Relaxed structures: FeCo3Pt

Hydrostatic pressure was applied to FeCo3Pt. The atoms and the lattice relaxed at each pressure.

FeCo3Pt (P21/m), at 4 GPa, spin-polarized, relaxed in r2SCAN:
{"group": "P2_1/m", "cell": {"a": 5.72, "b": 3.612, "c": 5.748, "beta": 91.07}, "sites": [["Co", "2e", 0.2715, 0.25, 0.7524], ["Co", "2e", 0.362, 0.75, 0.4604], ["Co", "2e", 0.4537, 0.25, 0.1555], ["Fe", "2e", 0.1782, 0.75, 0.0484], ["Pt", "2e", 0.0517, 0.25, 0.3362]]}

FeCo3Pt (P21/m), at 4 GPa, spin-polarized, relaxed in PBEsol:
{"group": "P2_1/m", "cell": {"a": 5.644, "b": 3.576, "c": 5.683, "beta": 90.67}, "sites": [["Co", "2e", 0.2668, 0.25, 0.7546], ["Co", "2e", 0.3651, 0.75, 0.4559], ["Co", "2e", 0.4561, 0.25, 0.149], ["Fe", "2e", 0.1709, 0.75, 0.048], ["Pt", "2e", 0.0535, 0.25, 0.3376]]}

FeCo3Pt (P21/m), at 8 GPa, spin-polarized, relaxed in r2SCAN:
{"group": "P2_1/m", "cell": {"a": 5.683, "b": 3.594, "c": 5.715, "beta": 91.03}, "sites": [["Co", "2e", 0.2707, 0.25, 0.753], ["Co", "2e", 0.3627, 0.75, 0.4599], ["Co", "2e", 0.4543, 0.25, 0.1548], ["Fe", "2e", 0.1773, 0.75, 0.0485], ["Pt", "2e", 0.0521, 0.25, 0.3365]]}

FeCo3Pt (P21/m), at 8 GPa, spin-polarized, relaxed in PBEsol:
{"group": "P2_1/m", "cell": {"a": 5.616, "b": 3.556, "c": 5.653, "beta": 90.6}, "sites": [["Co", "2e", 0.2661, 0.25, 0.7556], ["Co", "2e", 0.3655, 0.75, 0.4556], ["Co", "2e", 0.4564, 0.25, 0.1488], ["Fe", "2e", 0.1703, 0.75, 0.0482], ["Pt", "2e", 0.0537, 0.25, 0.3377]]}

FeCo3Pt (P21/m), at 12 GPa, spin-polarized, relaxed in r2SCAN:
{"group": "P2_1/m", "cell": {"a": 5.647, "b": 3.577, "c": 5.686, "beta": 91.02}, "sites": [["Co", "2e", 0.2703, 0.25, 0.7536], ["Co", "2e", 0.3632, 0.75, 0.4596], ["Co", "2e", 0.4546, 0.25, 0.1541], ["Fe", "2e", 0.1765, 0.75, 0.0485], ["Pt", "2e", 0.0524, 0.25, 0.3367]]}

FeCo3Pt (P21/m), at 12 GPa, spin-polarized, relaxed in PBEsol:
{"group": "P2_1/m", "cell": {"a": 5.588, "b": 3.538, "c": 5.625, "beta": 90.55}, "sites": [["Co", "2e", 0.2655, 0.25, 0.7565], ["Co", "2e", 0.3658, 0.75, 0.4552], ["Co", "2e", 0.4568, 0.25, 0.1487], ["Fe", "2e", 0.1698, 0.75, 0.0483], ["Pt", "2e", 0.054, 0.25, 0.3378]]}
